Relaxed structures: BeHg3S4

In BeHg3S4, every Be atom was replaced by Mg or Cd. Each began in the structure of BeHg3S4, and the atoms and the lattice relaxed within its symmetry.

BeHg3S4 (I-42m), relaxed in WC (Quantum ESPRESSO):
{"group": "I-42m", "cell": {"a": 5.624, "c": 11.14}, "sites": [["Be", "2b", 0, 0, 0.5], ["Hg", "2a", 0, 0, 0], ["Hg", "4d", 0, 0.5, 0.25], ["S", "8i", 0.2167, 0.2167, 0.61]]}

MgHg3S4 (I-42m), relaxed in PBEsol (VASP):
{"group": "I-42m", "cell": {"a": 5.825, "c": 11.649}, "sites": [["Hg", "2a", 0, 0, 0], ["Hg", "4d", 0, 0.5, 0.25], ["Mg", "2b", 0, 0, 0.5], ["S", "8i", 0.2428, 0.2428, 0.6216]]}

MgHg3S4 (I-42m), relaxed in WC (Quantum ESPRESSO):
{"group": "I-42m", "cell": {"a": 5.829, "c": 11.659}, "sites": [["Hg", "2a", 0, 0, 0], ["Hg", "4d", 0, 0.5, 0.25], ["Mg", "2b", 0, 0, 0.5], ["S", "8i", 0.2427, 0.2427, 0.6216]]}

CdHg3S4 (I-42m), relaxed in r2SCAN (our DFT code):
{"group": "I-42m", "cell": {"a": 5.915, "c": 11.832}, "sites": [["Cd", "2b", 0, 0, 0.5], ["Hg", "2a", 0, 0, 0], ["Hg", "4d", 0, 0.5, 0.25], ["S", "8i", 0.2484, 0.2484, 0.6242]]}
